Trigonal NaAgCaPbCl6 from first principles

NaAgCaPbCl6 was modelled from Na2CaPbCl6 (R3) by replacing 50% of the Na by Ag in an ordered pattern.

How was it computed?
We optimised the atoms and lattice with plane-wave r2SCAN in our DFT code, keeping the symmetry. We then ran the hybrid HSE06 (VASP) on the result. For comparison we relaxed it with PBEsol (our DFT code).

Computing times, on virtual CPUs of a shared AMD EPYC server
Method | k-points | One run
r2SCAN (our DFT code) | 4×4×4 | 41 s on 1 CPU
PBEsol (our DFT code) | 4×4×4 | 28 s on 1 CPU
r2SCAN+rVV10 (our DFT code) | 4×4×4 | 21 s on 1 CPU
DD-r2SCANH (VASP) | 2×2×2 | not given
HSE06 (VASP) | 2×2×2 | not given
One run is the wall time to compute the 10-atom cell from scratch, at fixed geometry with those k-points, plus any analysis of its bands, orbitals and charges, which differs between methods. One run of DD-r2SCANH (VASP) leaves out the run for its permittivity.

Spin-orbit coupling is left out of the properties listed below, though the crystal holds Pb.

Where are the atoms?
data_NaAgCaPbCl6
_symmetry_space_group_name_H-M 'R3'
_symmetry_Int_Tables_number 146
_cell_length_a 7.046
_cell_length_b 7.046
_cell_length_c 18.973
_cell_angle_alpha 90
_cell_angle_beta 90
_cell_angle_gamma 120
loop_
_atom_site_label
_atom_site_fract_x
_atom_site_fract_y
_atom_site_fract_z
Ag1 0 0 0.9995
Na1 0 0 0.4982
Cl1 0.0265 0.3782 0.2682
Cl2 0.3143 0.3102 0.0987
Ca1 0 0 0.697
Pb1 0 0 0.1993

What is known of its stability?
At 0 K, r2SCAN finds no imaginary vibration at the zone centre.

What does the calculation predict?
Property | r2SCAN | HSE06 | PBEsol
Band gap (eV) | 4.11 | 5.03 | 3.57
Formation energy (eV/atom) | −1.770 | n/a | −1.540
Volume per atom (Å³) | 27.19 | n/a | 26.43
Mean static permittivity | 9.4 | n/a | 9.8
Bulk modulus (GPa) | n/a | n/a | 31
Harmonic-mean electron mass (m_e) | 1.266 | n/a | 1.299

In r2SCAN the gap is indirect; the valence edge is mainly Ag d and Cl p. The hybrid DD-r2SCANH in the program VASP disagrees on the band gap, giving 6.49 eV.